AuInNCl (R3m)

AuInNCl was built from CuInNCl (R3m; itself made from MgO by substitution) by replacing Cu by Au.

Structure relaxed by PBE+D3(BJ) in the program VASP.

Computing times, on virtual CPUs of a shared server
Method | k-points | One run
PBE+D3(BJ) (VASP) | 11×11×11 | 3 min on 1 CPU
LAK (VASP) | 11×11×11 | 19 min on 2 CPUs
One run is the wall time to compute the 4-atom cell from scratch, at fixed geometry with those k-points, plus any analysis of its bands, orbitals and charges, which differs between methods.

An atom moved by 0.9 Å as the cell relaxed, so its bonds may not be those that it was built with. A machine-learned potential finds that this structure, once disturbed, distorts and gains at least 380 meV per atom. The density of states is a broadened average over interpolated bands, and can be 20% or more from the value at the Fermi level itself. The orbitals' densities at the program's own Fermi level add up to more than the PBE+D3(BJ) density of states. Two such values in three are over 10% too low, and some by half.

data_AuInNCl
_symmetry_space_group_name_H-M 'R3m'
_symmetry_Int_Tables_number 160
_cell_length_a 3.502
_cell_length_b 3.502
_cell_length_c 19.849
_cell_angle_alpha 90
_cell_angle_beta 90
_cell_angle_gamma 120
loop_
_atom_site_label
_atom_site_fract_x
_atom_site_fract_y
_atom_site_fract_z
N1 0 0 0.7682
Cl1 0 0 0.2442
Au1 0 0 0.0143
In1 0 0 0.4733

Property | PBE+D3(BJ)
Formation energy (eV/atom) | 0.266
Volume per atom (Å³) | 17.57
Density of states at E_F (states/eV per atom) | 0.12

It has no band gap in PBE+D3(BJ), and the states at the Fermi level are mainly Au d and N p. Local-orbital optB88-vdW in the program SIESTA disagrees on the formation energy, giving 0.042 eV/atom.

In PBE+D3(BJ) it is unstable against its elements.